Cd6S3SeTe2 (P3m1)

The starting structure is that of CdTe (P6_3mc), with 1/2 of the Te replaced by S and 1/6 of the Te replaced by Se in one ordered arrangement.

How was it computed?
Structure relaxed by LDA in the program Quantum ESPRESSO. Also run on that structure: the hybrid HSE06 (VASP). Relaxed separately: the machine-learned potential PET-OMat-S.

Computing times, on virtual CPUs of a shared server
Method | k-points | One run
LDA (Quantum ESPRESSO) | 8×8×2 | 3.5 min on 8 CPUs
HSE06 (VASP) | 4×4×1 | not given
PET-OMat-S | n/a | under 1 s on 1 CPU
One run is the wall time to compute the 12-atom cell from scratch, at fixed geometry with those k-points, plus any analysis of its bands, orbitals and charges, which differs between methods.

Spin-orbit coupling is left out of the properties listed below, though the crystal holds Te. The formation energy's elemental references include the S8 molecule.

Where are the atoms?
The crystal is trigonal (P3m1). Its primitive cell in extended XYZ format, in Å:
12
Lattice="0 -3.6859 2.1281 0 3.6859 2.1281 -20.9412 0 0" pbc="T T T"
S -2.448 -1.229 2.128
S -9.584 -1.229 2.128
S -20.192 1.229 2.128
Se -16.822 -1.229 2.128
Cd -20.879 -1.229 2.128
Cd -3.137 1.229 2.128
Cd -7.097 -1.229 2.128
Cd -10.283 1.229 2.128
Cd -14.232 -1.229 2.128
Cd -17.688 1.229 2.128
Te -5.925 1.229 2.128
Te -13.067 1.229 2.128

What does the calculation predict?
Property | Method and value
Band gap (eV) | LDA gives 0.00, HSE06 gives 0.88
Formation energy (eV/atom) | LDA gives −0.499, PET-OMat-S gives −0.546
Volume per atom (Å³) | LDA gives 27.38, PET-OMat-S gives 29.99
Bulk modulus (GPa) | PET-OMat-S gives 44

It has no band gap in LDA.

What is known of its stability?
At 0 K, PET-OMat-S finds no imaginary vibration in a supercell of 48 atoms.